Relaxed structures: SnCSi6

A uniaxial stress strained SnCSi6 along [001]. Positive strain is tensile. The atoms and the rest of the lattice relaxed, so that the only stress is the imposed one.

SnCSi6 (P-42m), +0.75% uniaxial strain along [001], relaxed in PBE (ABINIT):
{"group": "P-42m", "cell": {"a": 5.368, "c": 5.296}, "sites": [["C", "1a", 0, 0, 0], ["Si", "2f", 0, 0.5, 0.5], ["Si", "4n", 0.2117, 0.2117, 0.2343], ["Sn", "1d", 0.5, 0.5, 0]]}

SnCSi6 (P-42m), +1.5% uniaxial strain along [001], relaxed in PBE (ABINIT):
{"group": "P-42m", "cell": {"a": 5.357, "c": 5.335}, "sites": [["C", "1a", 0, 0, 0], ["Si", "2f", 0, 0.5, 0.5], ["Si", "4n", 0.2117, 0.2117, 0.2343], ["Sn", "1d", 0.5, 0.5, 0]]}

SnCSi6 (P-42m), +2.25% uniaxial strain along [001], relaxed in PBE (ABINIT):
{"group": "P-42m", "cell": {"a": 5.347, "c": 5.374}, "sites": [["C", "1a", 0, 0, 0], ["Si", "2f", 0, 0.5, 0.5], ["Si", "4n", 0.2118, 0.2118, 0.2343], ["Sn", "1d", 0.5, 0.5, 0]]}

SnCSi6 (P-42m), +2.25% uniaxial strain along [001], other dimensions held, relaxed in PBE (ABINIT):
{"group": "P-42m", "cell": {"a": 5.38, "c": 5.374}, "sites": [["C", "1a", 0, 0, 0], ["Si", "2f", 0, 0.5, 0.5], ["Si", "4n", 0.2121, 0.2121, 0.2343], ["Sn", "1d", 0.5, 0.5, 0]]}
